Crystal record: Ca2ZrPbO6 (C2/m)

Ca2ZrPbO6 was modelled from Sr2ZrSnO6 (P21/c) by replacing Sn by Pb, then replacing Sr by Ba, then replacing Ba by Ca.

VASP relaxed the cell in HSE06, with PBE PAW potentials (O, Ca_sv, Zr_sv, Pb_d), a 520 eV cutoff, Gaussian smearing of 0.02 eV, 25% exact exchange screened at 0.2 1/Å, and energies, forces and stresses corrected to twice the k-points along each axis by r2SCAN's change. A copy was also relaxed with r2SCAN (VASP) and the machine-learned potential SevenNet-l3i5.

Computing times, on virtual CPUs of a shared Intel Xeon server
Method | k-points | One run
HSE06 (VASP) | 2×2×2 | 4.3 min on 4 CPUs
r2SCAN (VASP) | 5×5×5 | 3.9 min on 2 CPUs
r2SCAN+rVV10 (VASP) | 5×5×5 | 6.8 min on 1 CPU
HSE06+BSE (VASP) | 5×5×5 | 17 min on 16 CPUs
SevenNet-l3i5 | n/a | under 1 s on 1 CPU
One run is the wall time to compute the 10-atom cell from scratch, at fixed geometry with those k-points, plus any analysis of its bands, orbitals and charges, which differs between methods. Semilocal runs correct the energies, forces and stresses of HSE06 (VASP) for a coarse k-mesh, and a single run's time leaves them out. The time of a method with +BSE in its name includes its semilocal bands and screening, but not the run whose gap it borrows.

Spin-orbit coupling is left out of the properties listed below, though the crystal holds Pb. The HSE06 k-mesh is coarse, which can put its gap about 0.1 eV off.

{"space_group": "C2/m (No. 12)", "abc_angstrom": [9.909, 5.803, 5.7], "angles": [90, 125.02, 90], "sites": [["O", "4i", 0.2446, 0, 0.3653], ["O", "8j", 0.4321, 0.2533, 0.178], ["Ca", "4i", 0.7499, 0, 0.2219], ["Zr", "2a", 0, 0, 0], ["Pb", "2d", 0, 0.5, 0.5]]}

Property | HSE06 | r2SCAN | SevenNet-l3i5
Band gap (eV) | 3.69 | 2.50 | n/a
Formation energy (eV/atom) | −2.595 | −2.773 | −2.471
Volume per atom (Å³) | 13.42 | 13.57 | 13.98
Bulk modulus (GPa) | n/a | n/a | 132
Harmonic-mean electron mass (m_e) | n/a | 0.411 | n/a

In HSE06 the valence edge is mainly O p; the conduction edge is mainly Pb s, Zr d and O p. Excitons were added by the Bethe-Salpeter equation (HSE06+BSE, in VASP), on r2SCAN bands moved rigidly to the gap of HSE06. The equation's k-mesh and limited bands can put its refractive index 5% off, or 10% near the absorption edge. HSE06's gap is often 1 to 3 eV too narrow in a wide-gap crystal, and about 1 eV in a thin film, which puts the excitons too low by as much, and an index up to 15% too high. In HSE06+BSE, the mean refractive index at 589 nm is 2.22.

At 0 K, SevenNet-l3i5 finds it unstable, with imaginary vibration at the zone centre (down to 48i cm⁻¹).